Relaxed structures: HfTa2C3

Biaxial strain was applied to HfTa2C3 in the (001) plane. Positive strain is tensile. Indices refer to the conventional cell of the ordered crystal (Immm). On the cubic axes of the simpler crystal in which Hf and Ta aren't told apart, (001) is of the type {110}. The atoms and the rest of the lattice relaxed, so that the only stress is the imposed one.

HfTa2C3 (Immm), +0.75% biaxial strain in the (001) plane, relaxed in PBEsol (VASP):
{"group": "Immm", "cell": {"a": 3.201, "b": 4.521, "c": 9.487}, "sites": [["C", "2d", 0, 0.5, 0], ["C", "4j", 0, 0.5, 0.3301], ["Hf", "2a", 0, 0, 0], ["Ta", "4i", 0, 0, 0.335]]}

HfTa2C3 (Immm), +1.5% biaxial strain in the (001) plane, relaxed in PBEsol (VASP):
{"group": "Immm", "cell": {"a": 3.224, "b": 4.554, "c": 9.448}, "sites": [["C", "2d", 0, 0.5, 0], ["C", "4j", 0, 0.5, 0.33], ["Hf", "2a", 0, 0, 0], ["Ta", "4i", 0, 0, 0.3351]]}

HfTa2C3 (Immm), +2.25% biaxial strain in the (001) plane, relaxed in PBEsol (VASP):
{"group": "Immm", "cell": {"a": 3.248, "b": 4.588, "c": 9.409}, "sites": [["C", "2d", 0, 0.5, 0], ["C", "4j", 0, 0.5, 0.33], ["Hf", "2a", 0, 0, 0], ["Ta", "4i", 0, 0, 0.3353]]}

HfTa2C3 (Immm), +2.25% biaxial strain in the (001) plane, other dimensions held, relaxed in PBEsol (VASP):
{"group": "Immm", "cell": {"a": 3.248, "b": 4.588, "c": 9.526}, "sites": [["C", "2d", 0, 0.5, 0], ["C", "4j", 0, 0.5, 0.3299], ["Hf", "2a", 0, 0, 0], ["Ta", "4i", 0, 0, 0.3352]]}
